Relaxed structures: SrCaGa4

One point defect at a time was put into SrCaGa4: Ca vacancy; Sr-on-Ca antisite; Sr vacancy. The perfect cell has 48 atoms. Its lattice was held, and the atoms relaxed.

A neutral Ca vacancy in SrCaGa4 (F-43m), 48-atom cell, relaxed in r2SCAN:
{"group": "F-43m", "cell": {"a": 16.05}, "sites": [["Ca", "4c", 0.25, 0.25, 0.25], ["Ca", "24f", 0, 0, 0.2521], ["Ga", "16e", 0.0617, 0.0617, 0.9383], ["Ga", "16e", 0.0623, 0.0623, 0.4377], ["Ga", "48h", 0.0569, 0.1832, 0.8168], ["Ga", "48h", 0.0576, 0.1853, 0.3147], ["Sr", "16e", 0.127, 0.127, 0.127], ["Sr", "16e", 0.1357, 0.1357, 0.6357]]}

A neutral Ca vacancy in SrCaGa4 (F-43m), 48-atom cell, relaxed in PBEsol:
{"group": "F-43m", "cell": {"a": 15.92}, "sites": [["Ca", "4c", 0.25, 0.25, 0.25], ["Ca", "24f", 0, 0, 0.2522], ["Ga", "16e", 0.0618, 0.0618, 0.9382], ["Ga", "16e", 0.0622, 0.0622, 0.4378], ["Ga", "48h", 0.0589, 0.1846, 0.8154], ["Ga", "48h", 0.0595, 0.1859, 0.3141], ["Sr", "16e", 0.1265, 0.1265, 0.1265], ["Sr", "16e", 0.1341, 0.1341, 0.6341]]}

A neutral Sr-on-Ca antisite in SrCaGa4 (F-43m), 48-atom cell, relaxed in r2SCAN:
{"group": "F-43m", "cell": {"a": 16.05}, "sites": [["Ca", "4c", 0.25, 0.25, 0.25], ["Ca", "24f", 0, 0, 0.2498], ["Ga", "16e", 0.0621, 0.0621, 0.9379], ["Ga", "16e", 0.0626, 0.0626, 0.4374], ["Ga", "48h", 0.0608, 0.1864, 0.8136], ["Ga", "48h", 0.0625, 0.1871, 0.3129], ["Sr", "4d", 0.25, 0.25, 0.75], ["Sr", "16e", 0.1247, 0.1247, 0.6247], ["Sr", "16e", 0.1253, 0.1253, 0.1253]]}

A neutral Sr-on-Ca antisite in SrCaGa4 (F-43m), 48-atom cell, relaxed in PBEsol:
{"group": "F-43m", "cell": {"a": 15.92}, "sites": [["Ca", "4c", 0.25, 0.25, 0.25], ["Ca", "24f", 0, 0, 0.2498], ["Ga", "16e", 0.0621, 0.0621, 0.9379], ["Ga", "16e", 0.0625, 0.0625, 0.4375], ["Ga", "48h", 0.061, 0.1865, 0.8135], ["Ga", "48h", 0.0625, 0.1872, 0.3128], ["Sr", "4d", 0.25, 0.25, 0.75], ["Sr", "16e", 0.1247, 0.1247, 0.6247], ["Sr", "16e", 0.1252, 0.1252, 0.1252]]}

A neutral Sr vacancy in SrCaGa4 (F-43m), 48-atom cell, relaxed in r2SCAN:
{"group": "F-43m", "cell": {"a": 16.05}, "sites": [["Ca", "16e", 0.112, 0.112, 0.112], ["Ca", "16e", 0.1248, 0.1248, 0.6248], ["Ga", "16e", 0.1871, 0.1871, 0.3129], ["Ga", "16e", 0.1878, 0.1878, 0.8122], ["Ga", "48h", 0.0631, 0.0631, 0.3086], ["Ga", "48h", 0.0642, 0.0642, 0.8111], ["Sr", "4b", 0, 0, 0.5], ["Sr", "24g", 0.0019, 0.25, 0.25]]}

A neutral Sr vacancy in SrCaGa4 (F-43m), 48-atom cell, relaxed in PBEsol:
{"group": "F-43m", "cell": {"a": 15.92}, "sites": [["Ca", "16e", 0.1136, 0.1136, 0.1136], ["Ca", "16e", 0.1246, 0.1246, 0.6246], ["Ga", "16e", 0.1872, 0.1872, 0.3128], ["Ga", "16e", 0.1876, 0.1876, 0.8124], ["Ga", "48h", 0.0628, 0.0628, 0.3101], ["Ga", "48h", 0.0632, 0.0632, 0.8123], ["Sr", "4b", 0, 0, 0.5], ["Sr", "24g", 0.0019, 0.25, 0.25]]}
